BaSrCd2Sb2Br2 (P2/m)

BaSrCd2Sb2Br2 was derived from SrCdSbBr (R-3m) by replacing 50% of the Sr by Ba in an ordered pattern.

We optimised the atoms and lattice with plane-wave PBEsol in VASP, keeping the symmetry. We then ran the hybrid HSE06 (VASP) on the result. For comparison we relaxed it with the machine-learned potential PET-MAD-S 1.6.

Computing times, on virtual CPUs of a shared AMD EPYC server
Method | k-points | One run
PBEsol (VASP) | 6×3×2 | not given
r2SCAN (GPAW) | 6×3×2 | 6.7 min on 8 CPUs
mTASK (VASP) | 6×3×2 | not given
r2SCAN0 (VASP) | 3×2×1 | not given
HSE06 (VASP) | 3×2×1 | not given
PET-MAD-S 1.6 | n/a | under 1 s on 1 CPU
One run is the wall time to compute the 16-atom cell from scratch, at fixed geometry with those k-points, plus any analysis of its bands, orbitals and charges, which differs between methods.

Spin-orbit coupling is left out of the properties listed below, though the crystal holds Sb. The formation energy's elemental references include the Br2 molecule.

Method | Band gap (eV) | Formation energy (eV/atom) | Volume per atom (Å³) | Bulk modulus (GPa)
PBEsol | 0.19 | −1.176 | 32.58 | n/a
HSE06 | 0.89 | n/a | n/a | n/a
PET-MAD-S 1.6 | n/a | −1.385 | 33.93 | 24

The PBEsol gap is so narrow that the bands may be crossed or inverted. r2SCAN0 typically makes a semiconductor's gap 0.7 eV too wide. The hybrid r2SCAN0 in the program VASP disagrees on the band gap, giving 1.72 eV.

At 0 K, PET-MAD-S 1.6 finds no imaginary vibration in a supercell of 64 atoms.

data_BaSrCd2Sb2Br2
_symmetry_space_group_name_H-M 'P2/m'
_symmetry_Int_Tables_number 10
_cell_length_a 8.265
_cell_length_b 4.775
_cell_length_c 13.487
_cell_angle_alpha 90
_cell_angle_beta 101.64
_cell_angle_gamma 90
loop_
_atom_site_label
_atom_site_fract_x
_atom_site_fract_y
_atom_site_fract_z
Br1 0.2172 0 0.5934
Br2 0.3196 0.5 0.4036
Ba1 0.0998 0 0.3056
Sr1 0.5987 0.5 0.2917
Cd1 0.6928 0 0.0772
Cd2 0.1943 0.5 0.0805
Sb1 0.1193 0.5 0.8559
Sb2 0.3838 0 0.146